Relaxed structures: Ga2AlP3

One point defect at a time was put into Ga2AlP3: P vacancy (site 4 of 6); Ga vacancy (site 4 of 4). The perfect cell has 36 atoms. Its lattice was held, and the atoms relaxed.

Ga2AlP3 (Cm), relaxed in r2SCAN:
{"group": "Cm", "cell": {"a": 12.808, "b": 3.862, "c": 10.92, "beta": 115.23}, "sites": [["Al", "2a", 0.1665, 0.5, 0.3334], ["Al", "2a", 0.3332, 0, 0.1664], ["Ga", "2a", 0.0002, 0, 0.5008], ["Ga", "2a", 0.1666, 0.5, 0.833], ["Ga", "2a", 0.3336, 0, 0.667], ["Ga", "2a", 0.4998, 0.5, 0.9992], ["P", "2a", 0.0002, 0.5, 0.8748], ["P", "2a", 0.1664, 0, 0.2081], ["P", "2a", 0.1669, 0, 0.7084], ["P", "2a", 0.3334, 0.5, 0.0413], ["P", "2a", 0.3334, 0.5, 0.542], ["P", "2a", 0.4999, 0, 0.3755]]}

Ga2AlP3 (Cm), relaxed in PBEsol:
{"group": "Cm", "cell": {"a": 12.781, "b": 3.854, "c": 10.897, "beta": 115.23}, "sites": [["Al", "2a", 0.1667, 0.5, 0.8336], ["Al", "2a", 0.3335, 0, 0.6665], ["Ga", "2a", 0.0003, 0, 0.001], ["Ga", "2a", 0.1664, 0.5, 0.3329], ["Ga", "2a", 0.3334, 0, 0.1671], ["Ga", "2a", 0.4998, 0.5, 0.499], ["P", "2a", 0.0001, 0.5, 0.6242], ["P", "2a", 0.1664, 0, 0.4577], ["P", "2a", 0.1666, 0, 0.959], ["P", "2a", 0.3331, 0.5, 0.2915], ["P", "2a", 0.3338, 0.5, 0.7922], ["P", "2a", 0.4998, 0, 0.1253]]}

A neutral P vacancy (site 4 of 6) in Ga2AlP3 (Cm), 36-atom cell, spin-polarized, relaxed in r2SCAN:
35
Lattice="6.4042 -5.7936 0.0008 -6.4042 -5.7936 -0.0008 4.6565 0 -9.8772" pbc="T T T"
Ga 10.827 -5.794 -9.71
P 2.334 -7.763 -9.483
P 2.334 -3.824 -9.483
Al 8.234 -7.607 -8.317
Al 8.234 -3.98 -8.317
Al 1.755 -5.794 -8.238
P 5.887 -7.685 -7.87
P 5.887 -3.903 -7.87
P -0.557 -5.794 -7.791
Al -1.11 -7.749 -6.595
Al 5.257 -5.794 -6.593
Al -1.11 -3.838 -6.595
P 2.941 -9.669 -6.219
P 2.923 -5.794 -6.177
P 2.941 -1.918 -6.219
Ga -4.065 -5.794 -4.95
Ga 2.329 -7.728 -4.941
Ga 2.329 -3.859 -4.941
P 0.004 -7.748 -4.512
P 6.404 -5.794 -4.521
P 0.004 -3.839 -4.512
Ga 5.805 -7.714 -3.257
Ga -0.591 -5.794 -3.314
Ga 5.805 -3.873 -3.257
P 3.467 -7.717 -2.853
P -2.924 -5.794 -2.888
P 3.467 -3.87 -2.853
Ga 2.868 -9.672 -1.644
Ga 2.868 -1.915 -1.644
Ga 2.903 -5.794 -1.538
P 0.557 -5.794 -1.259
P 0.521 -9.713 -1.181
P 0.521 -1.874 -1.181
Ga 0.002 -7.723 -0.033
Ga 0.002 -3.864 -0.033

A neutral P vacancy (site 4 of 6) in Ga2AlP3 (Cm), 36-atom cell, spin-polarized, relaxed in PBEsol (doubtful):
35
Lattice="6.3907 -5.7815 0.0008 -6.3907 -5.7815 -0.0008 4.6466 0 -9.857" pbc="T T T"
Ga 10.763 -5.781 -9.709
P 2.325 -7.748 -9.458
P 2.325 -3.815 -9.458
Al 8.241 -7.551 -8.327
Al 8.241 -4.012 -8.327
Al 1.732 -5.781 -8.224
P 5.889 -7.665 -7.862
P 5.889 -3.898 -7.862
P -0.591 -5.781 -7.792
Al -1.109 -7.74 -6.584
Al 5.244 -5.781 -6.584
Al -1.109 -3.823 -6.584
P 2.931 -9.645 -6.21
P 2.906 -5.781 -6.164
P 2.931 -1.918 -6.21
Ga 2.322 -7.713 -4.929
Ga -4.051 -5.781 -4.944
Ga 2.322 -3.85 -4.929
P 0.004 -7.73 -4.5
P 6.389 -5.781 -4.509
P 0.004 -3.833 -4.5
Ga 5.786 -7.701 -3.251
Ga -0.575 -5.781 -3.296
Ga 5.786 -3.862 -3.251
P -2.913 -5.781 -2.878
P 3.454 -7.701 -2.839
P 3.454 -3.862 -2.839
Ga 2.859 -9.658 -1.633
Ga 2.859 -1.905 -1.633
Ga 2.957 -5.781 -1.5
P 0.505 -9.695 -1.174
P 0.593 -5.781 -1.247
P 0.505 -1.868 -1.174
Ga -0.001 -7.7 -0.028
Ga -0.001 -3.863 -0.028

A neutral Ga vacancy (site 4 of 4) in Ga2AlP3 (Cm), 36-atom cell, spin-polarized, relaxed in r2SCAN:
35
Lattice="6.4042 -5.7936 0.0008 -6.4042 -5.7936 -0.0008 4.6565 0 -9.8772" pbc="T T T"
P 2.339 -7.722 -9.468
P 8.695 -5.794 -9.54
P 2.339 -3.865 -9.468
Al 8.151 -7.698 -8.269
Al 8.151 -3.889 -8.269
Al 1.744 -5.794 -8.237
P 5.823 -7.727 -7.817
P -0.594 -5.794 -7.827
P 5.823 -3.86 -7.817
Al 5.233 -9.657 -6.583
Al 5.237 -5.794 -6.58
Al 5.233 -1.93 -6.583
P 2.902 -9.658 -6.176
P 2.899 -5.794 -6.166
P 2.902 -1.929 -6.176
Ga 2.327 -7.718 -4.912
Ga -4.071 -5.794 -4.934
Ga 2.327 -3.869 -4.912
P -0.008 -7.73 -4.52
P 6.409 -5.794 -4.517
P -0.008 -3.858 -4.52
Ga 5.814 -7.712 -3.27
Ga -0.555 -5.794 -3.285
Ga 5.814 -3.876 -3.27
P 3.496 -7.72 -2.869
P -2.898 -5.794 -2.878
P 3.496 -3.867 -2.869
Ga 2.918 -9.639 -1.641
Ga 2.918 -1.948 -1.641
P 0.593 -9.664 -1.23
P 0.583 -5.794 -1.228
P 0.593 -1.924 -1.23
Ga 0.023 -7.727 -0.008
Ga 6.359 -5.794 -0.011
Ga 0.023 -3.86 -0.008

A neutral Ga vacancy (site 4 of 4) in Ga2AlP3 (Cm), 36-atom cell, spin-polarized, relaxed in PBEsol (doubtful):
35
Lattice="6.3907 -5.7815 0.0008 -6.3907 -5.7815 -0.0008 4.6466 0 -9.857" pbc="T T T"
P 8.65 -5.781 -9.575
P 2.35 -7.699 -9.464
P 2.35 -3.864 -9.464
Al 8.148 -7.677 -8.264
Al 8.148 -3.886 -8.264
Al 1.749 -5.781 -8.22
P 5.815 -7.71 -7.818
P -0.591 -5.781 -7.813
P 5.815 -3.853 -7.818
Al 5.221 -9.632 -6.572
Al 5.231 -5.781 -6.571
Al 5.221 -1.931 -6.572
P 2.891 -9.636 -6.154
P 2.891 -1.927 -6.154
P 2.893 -5.781 -6.141
Ga 2.321 -7.701 -4.87
Ga -4.066 -5.781 -4.915
Ga 2.321 -3.862 -4.87
P -0.018 -7.715 -4.503
P 6.385 -5.781 -4.499
P -0.018 -3.848 -4.503
Ga 5.753 -7.693 -3.254
Ga 5.753 -3.87 -3.254
Ga -0.54 -5.781 -3.247
P -2.888 -5.781 -2.867
P 3.435 -7.616 -2.799
P 3.435 -3.947 -2.799
Ga 2.91 -9.6 -1.65
Ga 2.91 -1.963 -1.65
P 0.743 -5.781 -1.277
P 0.582 -9.645 -1.232
P 0.582 -1.918 -1.232
Ga 0.047 -7.675 -0.046
Ga 6.331 -5.781 -0.005
Ga 0.047 -3.888 -0.046
